Co4Pt2TiNiAl8 (Imm2)

This crystal was modelled from Co2PtNiAl4 (Amm2; itself made from NiAl by substitution) by replacing 50% of the Ni by Ti in an ordered pattern.

Structure relaxed by PBE in the program VASP. Also run on that structure: r2SCAN (VASP).

Computing times, on virtual CPUs of a shared server
Method | k-points | One run
PBE (VASP) | 6×6×6 | 2.3 min on 6 CPUs
r2SCAN (VASP) | 6×6×6 | 9.4 min on 6 CPUs
One run is the wall time to compute the 16-atom cell from scratch, at fixed geometry with those k-points, plus any analysis of its bands, orbitals and charges, which differs between methods.

The density of states is a broadened average over interpolated bands, and can be 20% or more from the value at the Fermi level itself. The properties listed below are for a state with no moment on Co or Ni.

{"space_group": "Imm2 (No. 44)", "abc_angstrom": [6.561, 7.975, 8.031], "angles": [90, 90, 90], "sites": [["Al", "8e", 0.2263, 0.2547, 0.2484], ["Al", "4c", 0.2176, 0, 0.9967], ["Al", "4c", 0.2428, 0, 0.5078], ["Co", "4d", 0, 0.2647, 0.986], ["Co", "2b", 0, 0.5, 0.2476], ["Co", "2a", 0, 0, 0.2492], ["Ti", "2b", 0.5, 0, 0.2576], ["Ni", "2a", 0, 0, 0.7511], ["Pt", "4d", 0, 0.2589, 0.51]]}

Property | Method and value
Formation energy (eV/atom) | PBE gives −0.620
Volume per atom (Å³) | PBE gives 13.13
Density of states within 0.4 eV of E_F (states/eV per atom) | PBE gives 0.55, r2SCAN gives 0.50

It has no band gap in PBE. The machine-learned potential SevenNet-0 has no result, as it relaxes the crystal to another structure. The force field EAM has no result, as it relaxes the crystal to another structure.

Its PBE energy of mixing from Co2PtNiAl4 and Co2PtTiAl4 in the Amm2 structure is +5 meV/atom.